Computed properties of BaZrPd2Sb2 (P-3m1)

The starting structure is a calculated one from the Alexandria database (agm004754522).

Structure relaxed by r2SCAN in the program VASP. Also run on that structure: the hybrid HSE06 (VASP). Relaxed separately: PBEsol (VASP) and the machine-learned potential MACE-MPA-0.

Computing times, on virtual CPUs of a shared Intel Xeon server
Method | k-points | One run
r2SCAN (VASP) | 10×10×5 | not given
r2SCAN (GPAW) | 10×10×5 | 2.8 min on 8 CPUs
PBEsol (VASP) | 10×10×5 | not given
SCAN (VASP) | 10×10×5 | not given
MS-PBEl (VASP) | 10×10×5 | not given
HSE06 (VASP) | 8×8×4 | not given
MACE-MPA-0 | n/a | under 1 s on 1 CPU
PBEsol+DMFT (w2dynamics) | 8×8×4 | not given
One run is the wall time to compute the 6-atom cell from scratch, at fixed geometry with those k-points, plus any analysis of its bands, orbitals and charges, which differs between methods. HSE06 (VASP) takes its exact exchange from every second k-point along each axis. DMFT's k-points and times are for primitive cells, which can have fewer atoms, and one run covers its bands and all the iterations of its loop.

HSE06 tends to make a metal's bands too wide and its moments too large, so a GGA is often nearer to measurement. The density of states is a broadened average over interpolated bands, and can be 20% or more from the value at the Fermi level itself.

The crystal is trigonal (P-3m1). Its primitive cell in POSCAR format:
BaZrPd2Sb2
1.0
-2.2902 3.9668 0
-2.2902 -3.9668 0
0 0 8.2389
Zr Pd Sb Ba
1 2 2 1
Direct
0 0 0.5
0.3333 0.6667 0.3608
0.6667 0.3333 0.6392
0.3333 0.6667 0.7199
0.6667 0.3333 0.2801
0 0 0

Property | r2SCAN | HSE06 | PBEsol | MACE-MPA-0
Formation energy (eV/atom) | −0.980 | n/a | −0.907 | −0.870
Volume per atom (Å³) | 24.95 | n/a | 24.02 | 25.15
Bulk modulus (GPa) | n/a | n/a | n/a | 57
Density of states at E_F (states/eV per atom) | 0.45 | 0.29 | 0.52 | n/a

It has no band gap in r2SCAN, and the states at the Fermi level are mainly Zr d and Pd d. It has none in HSE06 either. Dynamical mean-field theory (PBEsol+DMFT in w2dynamics; U = 5.1 eV and J = 0.7 eV on Pd d; a static U of 2 eV on Sb p) describes the paramagnet at 600 K. Such results depend on U and J, and some true Mott insulators stay metals. The paramagnet is a Fermi liquid. It has a mass enhancement of 1.0 and no large unscreened d moment.

At 0 K, MACE-MPA-0 finds no imaginary vibration in a supercell of 48 atoms.